Monoclinic SnHg5SeTe5 from first principles

SnHg5SeTe5 was modelled from SnGe5SeTe5 (Pm; itself made from GeTe by substitution) by replacing Ge by Hg.

The geometry is from r2SCAN (VASP, 500 eV cutoff) under symmetry constraints. Values from PBEsol (VASP) and the machine-learned potential PET-OMat-S follow a separate relaxation.

Computing times, on virtual CPUs of a shared Intel Xeon server
Method | k-points | One run
r2SCAN (VASP) | 5×8×3 | not given
r2SCAN (GPAW) | 5×8×3 | 6.6 min on 8 CPUs
PBEsol (VASP) | 5×8×3 | not given
HSE06 (VASP) | 3×5×2 | not given
PET-OMat-S | n/a | under 1 s on 1 CPU
One run is the wall time to compute the 12-atom cell from scratch, at fixed geometry with those k-points, plus any analysis of its bands, orbitals and charges, which differs between methods.

A machine-learned potential finds that this structure, once disturbed, distorts and gains at least 36 meV per atom. The density of states is a broadened average over interpolated bands, and can be 20% or more from the value at the Fermi level itself.

The crystal is monoclinic (Pm). Its primitive cell in extended XYZ format, in Å:
12
Lattice="7.5331 0 0.127 0 4.3107 0 0.1646 0 10.7551" pbc="T T T"
Hg 7.611 0 10.862
Hg 5.081 0 7.171
Hg 2.48 0 3.567
Hg 3.994 2.155 10.791
Hg 6.189 2.155 3.581
Se 6.873 2.155 9.204
Sn 1.332 2.155 7.315
Te 2.947 0 8.997
Te 7.55 0 5.798
Te 4.878 0 1.682
Te 3.896 2.155 5.247
Te 1.053 2.155 1.959

Property | r2SCAN | PBEsol | PET-OMat-S
Formation energy (eV/atom) | −0.119 | −0.121 | −0.090
Volume per atom (Å³) | 29.10 | 27.03 | 31.22
Density of states within 0.4 eV of E_F (states/eV per atom) | 0.30 | 0.39 | n/a

It has no band gap in r2SCAN.

At 0 K, PET-OMat-S finds it unstable, with imaginary vibration at the zone centre (down to 60i cm⁻¹).